Relaxed structures: Mn4N

A uniaxial stress strained Mn4N along [111]. Positive strain is tensile. The atoms and the rest of the lattice relaxed, so that the only stress is the imposed one.

Mn4N (Pm-3m), spin-polarized, relaxed in LDA (our DFT code):
{"group": "Pm-3m", "cell": {"a": 3.641}, "sites": [["Mn", "1a", 0, 0, 0], ["Mn", "3c", 0, 0.5, 0.5], ["N", "1b", 0.5, 0.5, 0.5]]}

Mn4N (Pm-3m), -1.6% uniaxial strain along [111], spin-polarized, relaxed in PBEsol (VASP) (doubtful):
{"group": "R-3m", "cell": {"a": 5.241, "c": 6.287}, "sites": [["Mn", "3a", 0, 0, 0], ["Mn", "9e", 0, 0.5, 0], ["N", "3b", 0, 0, 0.5]]}

Mn4N (Pm-3m), -1.6% uniaxial strain along [111], spin-polarized, relaxed in r2SCAN (our DFT code) (doubtful):
{"group": "R-3m", "cell": {"a": 5.655, "c": 6.786}, "sites": [["Mn", "3a", 0, 0, 0], ["Mn", "9e", 0, 0.5, 0], ["N", "3b", 0, 0, 0.5]]}

Mn4N (Pm-3m), -1.6% uniaxial strain along [111], spin-polarized, relaxed in HSE06 (our DFT code) (doubtful):
{"group": "R-3m", "cell": {"a": 5.79, "c": 6.945}, "sites": [["Mn", "3a", 0, 0, 0], ["Mn", "9e", 0, 0.5, 0], ["N", "3b", 0, 0, 0.5]]}

Mn4N (Pm-3m), -0.8% uniaxial strain along [111], spin-polarized, relaxed in PBEsol (VASP) (doubtful):
{"group": "R-3m", "cell": {"a": 5.229, "c": 6.339}, "sites": [["Mn", "3a", 0, 0, 0], ["Mn", "9e", 0, 0.5, 0], ["N", "3b", 0, 0, 0.5]]}

Mn4N (Pm-3m), -0.8% uniaxial strain along [111], spin-polarized, relaxed in LDA (our DFT code):
{"group": "R-3m", "cell": {"a": 5.161, "c": 6.256}, "sites": [["Mn", "3a", 0, 0, 0], ["Mn", "9e", 0, 0.5, 0], ["N", "3b", 0, 0, 0.5]]}

Mn4N (Pm-3m), -0.8% uniaxial strain along [111], spin-polarized, relaxed in r2SCAN (our DFT code) (doubtful):
{"group": "R-3m", "cell": {"a": 5.643, "c": 6.841}, "sites": [["Mn", "3a", 0, 0, 0], ["Mn", "9e", 0, 0.5, 0], ["N", "3b", 0, 0, 0.5]]}

Mn4N (Pm-3m), -0.8% uniaxial strain along [111], spin-polarized, relaxed in HSE06 (our DFT code) (doubtful):
{"group": "R-3m", "cell": {"a": 5.776, "c": 7.002}, "sites": [["Mn", "3a", 0, 0, 0], ["Mn", "9e", 0, 0.5, 0], ["N", "3b", 0, 0, 0.5]]}

Mn4N (Pm-3m), +0.8% uniaxial strain along [111], spin-polarized, relaxed in PBEsol (VASP) (doubtful):
{"group": "R-3m", "cell": {"a": 5.206, "c": 6.441}, "sites": [["Mn", "3a", 0, 0, 0], ["Mn", "9e", 0, 0.5, 0], ["N", "3b", 0, 0, 0.5]]}

Mn4N (Pm-3m), +0.8% uniaxial strain along [111], spin-polarized, relaxed in LDA (our DFT code):
{"group": "R-3m", "cell": {"a": 5.139, "c": 6.357}, "sites": [["Mn", "3a", 0, 0, 0], ["Mn", "9e", 0, 0.5, 0], ["N", "3b", 0, 0, 0.5]]}

Mn4N (Pm-3m), +0.8% uniaxial strain along [111], spin-polarized, relaxed in r2SCAN (our DFT code) (doubtful):
{"group": "R-3m", "cell": {"a": 5.62, "c": 6.952}, "sites": [["Mn", "3a", 0, 0, 0], ["Mn", "9e", 0, 0.5, 0], ["N", "3b", 0, 0, 0.5]]}

Mn4N (Pm-3m), +0.8% uniaxial strain along [111], spin-polarized, relaxed in HSE06 (our DFT code) (doubtful):
{"group": "R-3m", "cell": {"a": 5.75, "c": 7.115}, "sites": [["Mn", "3a", 0, 0, 0], ["Mn", "9e", 0, 0.5, 0], ["N", "3b", 0, 0, 0.5]]}

Mn4N (Pm-3m), +1.6% uniaxial strain along [111], spin-polarized, relaxed in PBEsol (VASP) (doubtful):
{"group": "R-3m", "cell": {"a": 5.195, "c": 6.492}, "sites": [["Mn", "3a", 0, 0, 0], ["Mn", "9e", 0, 0.5, 0], ["N", "3b", 0, 0, 0.5]]}

Mn4N (Pm-3m), +1.6% uniaxial strain along [111], spin-polarized, relaxed in LDA (our DFT code):
{"group": "R-3m", "cell": {"a": 5.128, "c": 6.408}, "sites": [["Mn", "3a", 0, 0, 0], ["Mn", "9e", 0, 0.5, 0], ["N", "3b", 0, 0, 0.5]]}

Mn4N (Pm-3m), +1.6% uniaxial strain along [111], spin-polarized, relaxed in r2SCAN (our DFT code) (doubtful):
{"group": "R-3m", "cell": {"a": 5.609, "c": 7.007}, "sites": [["Mn", "3a", 0, 0, 0], ["Mn", "9e", 0, 0.5, 0], ["N", "3b", 0, 0, 0.5]]}

Mn4N (Pm-3m), +1.6% uniaxial strain along [111], spin-polarized, relaxed in HSE06 (our DFT code) (doubtful):
{"group": "R-3m", "cell": {"a": 5.737, "c": 7.171}, "sites": [["Mn", "3a", 0, 0, 0], ["Mn", "9e", 0, 0.5, 0], ["N", "3b", 0, 0, 0.5]]}

Mn4N (Pm-3m), +1.6% uniaxial strain along [111], other dimensions held, spin-polarized, relaxed in PBEsol (VASP) (doubtful):
{"group": "R-3m", "cell": {"a": 5.217, "c": 6.492}, "sites": [["Mn", "3a", 0, 0, 0], ["Mn", "9e", 0, 0.5, 0], ["N", "3b", 0, 0, 0.5]]}

Mn4N (Pm-3m), +1.6% uniaxial strain along [111], other dimensions held, spin-polarized, relaxed in LDA (our DFT code):
{"group": "R-3m", "cell": {"a": 5.15, "c": 6.408}, "sites": [["Mn", "3a", 0, 0, 0], ["Mn", "9e", 0, 0.5, 0], ["N", "3b", 0, 0, 0.5]]}

Mn4N (Pm-3m), +1.6% uniaxial strain along [111], other dimensions held, spin-polarized, relaxed in r2SCAN (our DFT code) (doubtful):
{"group": "R-3m", "cell": {"a": 5.631, "c": 7.007}, "sites": [["Mn", "3a", 0, 0, 0], ["Mn", "9e", 0, 0.5, 0], ["N", "3b", 0, 0, 0.5]]}

Mn4N (Pm-3m), +1.6% uniaxial strain along [111], other dimensions held, spin-polarized, relaxed in HSE06 (our DFT code) (doubtful):
{"group": "R-3m", "cell": {"a": 5.763, "c": 7.171}, "sites": [["Mn", "3a", 0, 0, 0], ["Mn", "9e", 0, 0.5, 0], ["N", "3b", 0, 0, 0.5]]}
